Computed properties of In3Ga2Al3P7N (Cm)

This crystal was modelled from In3Ga2Al3P8 (Cm; itself made from InP by substitution) by replacing 12.5% of the P by N in an ordered pattern.

VASP relaxed the cell in PBEsol, with PBE PAW potentials (N, Al, P, Ga_d, In_d), a 520 eV cutoff, Gaussian smearing of 0.02 eV. That geometry also served for the hybrid HSEsol (VASP). A copy was also relaxed with the machine-learned potential PET-OMat-S.

Computing times, on virtual CPUs of a shared Intel Xeon server
Method | k-points | One run
PBEsol (VASP) | 6×4×6 | 3.6 min on 6 CPUs
r2SCAN (VASP) | 6×4×6 | 11 min on 8 CPUs
HSEsol (VASP) | 4×2×4 | 17 min on 16 CPUs
PET-OMat-S | n/a | under 1 s on 1 CPU
One run is the wall time to compute the 16-atom cell from scratch, at fixed geometry with those k-points, plus any analysis of its bands, orbitals and charges, which differs between methods.

The formation energy's elemental references include orthorhombic P.

data_In3Ga2Al3P7N
_symmetry_space_group_name_H-M 'Cm'
_symmetry_Int_Tables_number 8
_cell_length_a 25.581
_cell_length_b 3.863
_cell_length_c 6.698
_cell_angle_alpha 90
_cell_angle_beta 94.37
_cell_angle_gamma 90
loop_
_atom_site_label
_atom_site_fract_x
_atom_site_fract_y
_atom_site_fract_z
Al1 0.3828 0 0.1635
Al2 0.8788 0 0.586
Al3 0.2563 0 0.7526
N1 0.3973 0 0.4586
P1 0.7867 0 0.5992
P2 0.162 0 0.7387
P3 0.5319 0 0.8515
P4 0.9077 0 0.9638
P5 0.2912 0 0.0835
P6 0.653 0 0.2055
P7 0.0227 0 0.3387
Ga1 0.9993 0 0.999
Ga2 0.6248 0 0.8703
In1 0.7504 0 0.2427
In2 0.1207 0 0.3893
In3 0.4844 0 0.5072

At 0 K, PET-OMat-S finds it unstable, with imaginary vibration at the zone centre (down to 31i cm⁻¹). Its PBEsol energy of mixing from In3Ga2Al3P8 and In3Ga2Al3N8 in the Cm structure is +79 meV/atom.

Method | Band gap (eV) | Formation energy (eV/atom) | Volume per atom (Å³)
PBEsol | 0.00 | −0.329 | 20.63
HSEsol | 0.62 | n/a | n/a
PET-OMat-S | n/a | −0.349 | 21.31

It has no band gap in PBEsol.